TaRhCu (I4mm)

TaRhCu was modelled from NbRhAu (I4mm) by replacing Nb by Ta, then replacing Au by Cu.

We optimised the atoms and lattice with plane-wave r2SCAN in VASP, keeping the symmetry. We then ran RPA@r2SCAN (VASP) on the result. For comparison we relaxed it with PBEsol (VASP) and the machine-learned potential PET-OMAD-S.

Computing times, on virtual CPUs of a shared AMD EPYC server
Method | k-points | One run
r2SCAN (VASP) | 11×11×11 | not given
r2SCAN (GPAW) | 11×11×11 | 6.1 min on 4 CPUs
PBEsol (VASP) | 11×11×11 | not given
mBEEF (VASP) | 11×11×11 | not given
RPA@r2SCAN (VASP) | n/a | not given
PET-OMAD-S | n/a | under 1 s on 1 CPU
One run is the wall time to compute the 3-atom cell from scratch, at fixed geometry with those k-points, plus any analysis of its bands, orbitals and charges, which differs between methods. The RPA's time for a cell covers about twenty starts of its program, on the primitive cell and several k-meshes, which count as one run.

The RPA's numerical error is about 5 meV per atom in a crystal with a clear gap and 15 in one without, or at times three times that, so it doesn't resolve smaller differences. The density of states is a broadened average over interpolated bands, and can be 20% or more from the value at the Fermi level itself.

Method | Formation energy (eV/atom) | Volume per atom (Å³) | Density of states within 0.4 eV of E_F (states/eV per atom)
r2SCAN | −0.296 | 14.62 | 0.65
PBEsol | −0.267 | 14.38 | 0.71
RPA@r2SCAN | −0.286 | n/a | n/a
PET-OMAD-S | −0.320 | 14.23 | n/a

It has no band gap in r2SCAN, and the states at the Fermi level are mainly Ta d and Rh d.

At 0 K, PET-OMAD-S finds it unstable against strain.

The crystal is tetragonal (I4mm). Its primitive cell in POSCAR format:
TaRhCu
1.0
-3.2748 0 0
0 -3.2748 0
-1.6374 1.6374 4.0902
Ta Rh Cu
1 1 1
Direct
0.0082 0.9918 0.9837
0.3491 0.6509 0.3018
0.679 0.321 0.6421